HfVB2 (Amm2)

HfVB2 was modelled from HfWB2 (Amm2) by replacing W by V.

How was it computed?
The geometry is from r2SCAN (our DFT code, 500 eV cutoff) under symmetry constraints. Values from PBEsol (our DFT code) follow a separate relaxation.

Computing times, on virtual CPUs of a shared AMD EPYC server
Method | k-points | One run
r2SCAN (our DFT code) | 13×13×13 | 92 s on 1 CPU
PBEsol (our DFT code) | 13×13×13 | 53 s on 1 CPU
MS-B86bl (VASP) | 13×13×13 | not given
rSCAN (GPAW) | 13×13×13 | not given
HSE06 (our DFT code) | 11×11×11 | 68 s on 6 CPUs
One run is the wall time to compute the 4-atom cell from scratch, at fixed geometry with those k-points, plus any analysis of its bands, orbitals and charges, which differs between methods.

The plasma energy is the unscreened one, from the bands' slopes on the Fermi surface, which was sampled on a fine grid of its own, and not on the k-mesh. It is not the plasmon's energy, which is shifted by transitions between bands. Among metals that have been measured, Drude fits to optical data mostly come within 10% of such values for simple and noble metals. They are up to about 40% lower for transition metals and their compounds, and lower still for strongly correlated ones. The mean over directions is a root mean square. Spin-orbit coupling can matter with Hf: in tests on metals with 5d elements, it lowered the plasma energy by 5% typically and 17% at most. The resistivity is only the part that phonons cause in a perfect, ordered crystal, by the Boltzmann equation with harmonic phonons and no thermal expansion. In tests, half of 74 compounds measured 1.1 to 2 times r2SCAN's value, or 1.2 to 2.1 times PBEsol's, in part from their defects. A quarter measured more, carbides often several times as much, and a few about a third less than was computed. Spin-orbit coupling is left out, and can matter with Hf: in tests with Ta, W, Re, Ir and Pt, leaving it out put the resistivity 4 to 36% low. The mean over directions is the inverse of the mean conductivity, and is near a polycrystal's value.

Where are the atoms?
The crystal is orthorhombic (Amm2). Its primitive cell in fractional coordinates:
a, b, c = 3.076, 4.687, 4.687 Å; α, β, γ = 40.51°, 90°, 90°
B 0 0.2894 0.2894
B 0.5 0.3951 0.3951
Hf 0 0.0037 0.0037
V 0.5 0.7155 0.7155

What does the calculation predict?
Formation energy (eV/atom): r2SCAN gives −0.772, PBEsol gives −0.766
Volume per atom (Å³): r2SCAN gives 10.98, PBEsol gives 10.80
Resistivity from phonons at 300 K (mean over directions), in μΩ cm: r2SCAN gives 16.4, PBEsol gives 15.4
Drude plasma energy (mean over directions), in eV: r2SCAN gives 4.31, PBEsol gives 4.23

It has no band gap in r2SCAN, and the states at the Fermi level are mainly V d and Hf d. It has none in HSE06 either.

What is known of its stability?
At 0 K, r2SCAN finds no imaginary vibration in a supercell of 256 atoms.